Crystal record: NaTl2CrF6 (Fm-3m)

The starting structure is that of K2NaScF6 (Fm-3m), with Sc replaced by Cr, and K replaced by Tl.

Method
VASP relaxed the atoms and the lattice in PBE+U, with PBE PAW potentials (F, Na_pv, Cr_pv, Tl_d), a 520 eV cutoff, Gaussian smearing of 0.05 eV, U = 3.7 eV on Cr d and 5×5×5 k-points along the computed cell's own vectors. r2SCAN was run once at that geometry, with no U, from the same starting spins. Its potential for Cr has the 3p shell in the core. The spins are collinear and spin–orbit coupling is left out, so no moment has an orbital part. An atom's moment is the part within a sphere round it, so the atoms' moments needn't add up to the cell's. In a test, such moments on V to Ni lay typically 0.2 to 0.4 μB from measured ordered moments. In a test, a search of spin orders like the one below ended with antiparallel spins for three in four known antiferromagnets, and with parallel ones for seven in eight ferromagnets.

Computing times, on virtual CPUs of a shared Intel Xeon server
Method | k-points | Work | Runs | Total CPU time
PBE+U (VASP) | 5×5×5 | 1 cell of 10 atoms, relaxed | 5 | 2.5 h
r2SCAN (VASP) | 5×5×5 | 1 cell of 10 atoms, fixed geometry | 1 | 11 min
A total includes any relaxation, mostly from another method's geometry, and further runs for band edges, spin states, other properties or references, whose cells and meshes can differ.

The PBE+U formation energy is against the pure elements, each relaxed by the same method but with no U on Cr. It includes the fitted corrections of Wang et al. (2021) that the Materials Project uses: −0.462 eV for each F and −1.999 eV for each Cr. In a test on known compounds, such values lay typically 0.05 eV per atom from measured enthalpies, and over 0.18 in one case of ten. It doesn't show whether the crystal is stable against other compounds.

Structure
The crystal is cubic, Fm-3m (No. 225), with a = 8.610 Å. These and the sites are of the conventional cell, and the computed one has 10 atoms.

Element | Site | Position | Spin moment in PBE+U (μB) | Spin moment in r2SCAN (μB)
F | 24e | 0, 0, 0.2278 | 0.00 | 0.01
Na | 4b | 0, 0, 1/2 | 0.00 | 0.00
Cr | 4a | 0, 0, 0 | 2.91 | 2.86
Tl | 8c | 1/4, 1/4, 1/4 | 0.00 | 0.00

Results
Property | Method and value
Net spin moment of the 10-atom cell | PBE+U gives 3.00 μB, r2SCAN gives 3.00 μB
Formation energy | PBE+U gives −2.705 eV/atom
Volume | PBE+U gives 15.96 Å³ per atom

In PBE+U the state given has parallel spins, and a gap at the computed k-points. Its spins started with sizes of 4 μB on Cr. The crystal was first relaxed from a start with parallel spins, and two other patterns of signs were then tried at that geometry. The first state is the one given. The nearest other had antiparallel spins that cancel, and lay within 1 meV per atom of Cr of it, above or below. So small a difference leaves the true order open. The relaxation kept the symmetry of the atoms and their starting spins. Any distortions of under 0.02 Å were then averaged out.